Crystal record: MoRu3Si4 (P-6m2)

MoRu3Si4 was derived from RuIr (P-6m2; itself made from Ru by substitution) by replacing Ir by Si, then replacing 25% of the Ru by Mo in an ordered pattern.

The DFT code relaxed the cell in PBEsol, with the DFT code's soft PAW datasets, plane waves to 420 eV, Gaussian smearing of 0.1 eV. A copy was also relaxed with the machine-learned potential PET-OMat-S.

Computing times, on virtual CPUs of a shared Intel Xeon (Granite Rapids) server
Method | k-points | One run
PBEsol | 10×7×7 | 69 s on 1 CPU
PET-OMat-S | n/a | under 1 s on 1 CPU
One run is the wall time to compute the 8-atom cell from scratch, at fixed geometry with those k-points, plus any analysis of its bands, orbitals and charges, which differs between methods.

The density of states is a broadened average over interpolated bands, and can be 20% or more from the value at the Fermi level itself.

Property | PBEsol | PET-OMat-S
Formation energy (eV/atom) | −0.518 | −0.441
Volume per atom (Å³) | 13.42 | 13.77
Bulk modulus (GPa) | n/a | 204
Density of states within 0.4 eV of E_F (states/eV per atom) | 0.53 | n/a

It has no band gap in PBEsol, and the states at the Fermi level are mainly Ru d and Mo d.

At 0 K, PET-OMat-S finds it unstable, with imaginary vibration in a supercell of 64 atoms (down to 95i cm⁻¹). Its PBEsol energy of mixing from RuSi and MoSi in the P-6m2 structure is −16 meV/atom.

The crystal is hexagonal (P-6m2). Its primitive cell in fractional coordinates:
a, b, c = 3.562, 5.901, 5.901 Å; α, β, γ = 120°, 90°, 90°
Mo 0 0 0
Ru 0 0.9996 0.4998
Ru 0 0.5002 0.0004
Ru 0 0.5002 0.4998
Si 0.5 0.1712 0.3425
Si 0.5 0.1712 0.8288
Si 0.5 0.6667 0.3333
Si 0.5 0.6575 0.8288